Tetragonal MgZn2Se3 from first principles

This crystal was built from MgZn2Te3 (P-4m2; itself made from ZnTe by substitution) by replacing Te by Se.

Structure relaxed by r2SCAN in our DFT code. Also run on that structure: G0W0@r2SCAN (VASP).

Computing times, on virtual CPUs of a shared AMD EPYC server
Method | k-points | One run
r2SCAN (our DFT code) | 7×7×2 | 88 s on 1 CPU
r2SCAN+D3(BJ) (our DFT code) | 7×7×2 | 54 s on 1 CPU
HSE06 (our DFT code) | 4×4×1 | 70 s on 1 CPU
HISS+SOC (our DFT code) | 4×4×1 | 4.1 min on 4 CPUs
G0W0@r2SCAN (VASP) | 4×4×1 | not given
evGW0@PBEsol (VASP) | 3×3×1 | not given
G0W0+BSE (VASP) | 7×7×2 | not given
One run is the wall time to compute the 12-atom cell from scratch, at fixed geometry with those k-points, plus any analysis of its bands, orbitals and charges, which differs between methods. The time of a method with +BSE in its name includes its semilocal bands and screening, but not the run whose gap it borrows.

The G0W0@r2SCAN gap is rough, as its basis and k-mesh aren't fully converged. For the thermal conductivity, force constants were fitted to randomly displaced supercells, with k-meshes of their own, for the phonons' Boltzmann equation with three-phonon, four-phonon and isotope scattering. The crystal is perfect, ordered and at its 0 K volume, and conduction and scattering by electrons are left out. With r2SCAN or PBEsol, half of about 90 measured crystals came within a fifth and nine in ten within a factor of 2, not counting the softest and most anharmonic, for which no value is given. A random alloy can conduct several times less than an ordered one, and tens of times less if its masses differ widely. A learned potential lacks long-range dipole forces, and is typically 10 to 25% from DFT.

The crystal is tetragonal (P-4m2). Its primitive cell in POSCAR format:
MgZn2Se3
1.0
4.063 0 0
0 4.063 0
0 0 17.3493
Mg Zn Se
2 4 6
Direct
0.5 0 0.0894
0 0.5 0.9106
0 0.5 0.2592
0.5 0 0.4197
0 0.5 0.5803
0.5 0 0.7408
0 0 0.1787
0.5 0.5 0.3395
0 0 0.5
0.5 0.5 0.6605
0 0 0.8213
0.5 0.5 0

Property | r2SCAN | G0W0@r2SCAN
Band gap (eV) | 2.20 | 3.05
Formation energy (eV/atom) | −1.045 | n/a
Volume per atom (Å³) | 23.87 | n/a
Mean lattice thermal conductivity at 300 K (W/(m K)) | 12.6 | n/a

In r2SCAN the gap is direct; the valence edge is mainly Se p; the conduction edge is mainly Zn s and Se s. The self-consistent evGW0@PBEsol in the program VASP gives a band gap of 2.89 eV. LDA in the program VASP disagrees on the band gap, giving 1.40 eV. Local-orbital PBEsol in the program CP2K disagrees on the band gap, giving 1.41 eV. Excitons were added by the Bethe-Salpeter equation (G0W0+BSE, in VASP), on r2SCAN bands moved rigidly to the gap of G0W0@r2SCAN. The equation's k-mesh and limited bands can put its refractive index 5% off, or 10% near the absorption edge. Too narrow a borrowed gap puts the excitons too low by as much, and an index too high. In G0W0+BSE, the mean refractive index at 589 nm is 2.63.

At 0 K, r2SCAN finds no imaginary vibration at the zone centre.